PtSi3C3Sn (Pm)

This crystal was derived from GeSi3C3Sn (Pm; itself made from SiC by substitution) by replacing Ge by Pt.

Method
The geometry is from r2SCAN (our DFT code, 500 eV cutoff) under symmetry constraints. Values from the hybrid HSE06 (our DFT code) and PBEsol (our DFT code) follow a separate relaxation.

Computing times, on virtual CPUs of a shared Intel Xeon server
Method | k-points | One run
r2SCAN (our DFT code) | 6×10×6 | 3.3 min on 1 CPU
PBEsol (our DFT code) | 6×10×6 | 2 min on 1 CPU
HLE17 (VASP) | 6×10×6 | not given
rSCAN (VASP) | 6×10×6 | not given
HSE06 (our DFT code) | 5×8×5 | 3.2 min on 2 CPUs
One run is the wall time to compute the 8-atom cell from scratch, at fixed geometry with those k-points, plus any analysis of its bands, orbitals and charges, which differs between methods.

The formation energy's elemental references include diamond-cubic C. HSE06 tends to make a metal's bands too wide and its moments too large, so a GGA is often nearer to measurement. The density of states is a broadened average over interpolated bands, and can be 20% or more from the value at the Fermi level itself.

Structure
The crystal is monoclinic (Pm). Its primitive cell in JSON:
{"lattice_angstrom": [[5.7487, 0.0, -0.2303], [0.0, 3.2183, 0.0], [-0.2319, 0.0, 5.9174]], "species": ["C", "C", "C", "Si", "Si", "Si", "Pt", "Sn"], "fractional": [[0.8722, 0.5, 0.1881], [0.8392, 0.0, 0.6562], [0.4148, 0.5, 0.8242], [0.5493, 0.5, 0.1257], [0.9461, 0.0, 0.3622], [0.5109, 0.0, 0.683], [0.349, 0.0, 0.3156], [0.0185, 0.5, 0.845]]}

Properties
Formation energy (eV/atom): r2SCAN gives 0.123, HSE06 gives 0.171, PBEsol gives 0.162
Volume per atom (Å³): r2SCAN gives 13.66, HSE06 gives 13.52, PBEsol gives 13.56
Bulk modulus (GPa): PBEsol gives 160
Density of states at E_F (states/eV per atom): r2SCAN gives 0.18, HSE06 gives 0.13, PBEsol gives 0.21
Shear modulus (GPa): PBEsol gives 48
Debye temperature from elasticity (K): PBEsol gives 380

It has no band gap in r2SCAN. It has none in HSE06 either.

Stability
At 0 K, r2SCAN finds no imaginary vibration at the zone centre. In r2SCAN it is unstable against its elements.